Relaxed structures: Ga3AlAs4

One point defect at a time was put into strained Ga3AlAs4: Ga vacancy (site 1 of 2); Ga vacancy (site 2 of 2). The perfect cell has 32 atoms. Its lattice was held, and the atoms relaxed.

A neutral Ga vacancy (site 1 of 2) in Ga3AlAs4 (P-4m2), under +1% of biaxial strain in the (001) plane, 32-atom cell, relaxed in PBEsol:
{"group": "Imm2", "cell": {"a": 8.132, "b": 8.132, "c": 22.311}, "sites": [["Al", "8e", 0.2422, 0.2471, 0.4967], ["As", "4c", 0.2341, 0, 0.3205], ["As", "4c", 0.2467, 0.5, 0.5602], ["As", "4c", 0.2481, 0, 0.5624], ["As", "4c", 0.249, 0.5, 0.3123], ["As", "4d", 0, 0.2337, 0.4291], ["As", "4d", 0, 0.2482, 0.1877], ["As", "4d", 0, 0.2507, 0.9379], ["As", "4d", 0, 0.2536, 0.6899], ["Ga", "2a", 0, 0, 0.1229], ["Ga", "2a", 0, 0, 0.6272], ["Ga", "2a", 0, 0, 0.8749], ["Ga", "2b", 0, 0.5, 0.125], ["Ga", "2b", 0, 0.5, 0.376], ["Ga", "2b", 0, 0.5, 0.625], ["Ga", "2b", 0, 0.5, 0.8741], ["Ga", "8e", 0.247, 0.2427, 0.2532]]}

A neutral Ga vacancy (site 2 of 2) in Ga3AlAs4 (P-4m2), under +1% of biaxial strain in the (001) plane, 32-atom cell, relaxed in PBEsol:
{"group": "I-4m2", "cell": {"a": 8.132, "c": 22.311}, "sites": [["Al", "2a", 0, 0, 0], ["Al", "2b", 0, 0, 0.5], ["Al", "4f", 0, 0.5, 0.5021], ["As", "8i", 0, 0.2466, 0.935], ["As", "8i", 0, 0.2488, 0.6875], ["As", "8i", 0, 0.2518, 0.4373], ["As", "8i", 0, 0.2678, 0.1961], ["Ga", "2d", 0, 0.5, 0.75], ["Ga", "4e", 0, 0, 0.2487], ["Ga", "16j", 0.2423, 0.2531, 0.1284]]}
